Relaxed structures: In2NAs

In In2NAs, every In atom was replaced by Al, Ga or Sb. Each began in the structure of In2NAs, and the atoms and the lattice relaxed within its symmetry.

Al2NAs (P-4m2), relaxed in PBE (VASP):
{"group": "P-4m2", "cell": {"a": 3.537, "c": 5.102}, "sites": [["Al", "2g", 0, 0.5, 0.3175], ["As", "1b", 0.5, 0.5, 0], ["N", "1d", 0, 0, 0.5]]}

Ga2NAs (P-4m2), relaxed in PBE (VASP):
{"group": "P-4m2", "cell": {"a": 3.642, "c": 5.165}, "sites": [["As", "1b", 0.5, 0.5, 0], ["Ga", "2g", 0, 0.5, 0.3019], ["N", "1d", 0, 0, 0.5]]}

Sb2NAs (P-4m2), held on the lattice of In2NAs, relaxed in PBE (VASP):
{"group": "P-4m2", "cell": {"a": 3.963, "c": 5.627}, "sites": [["As", "1b", 0.5, 0.5, 0], ["N", "1d", 0, 0, 0.5], ["Sb", "2g", 0, 0.5, 0.3341]]}
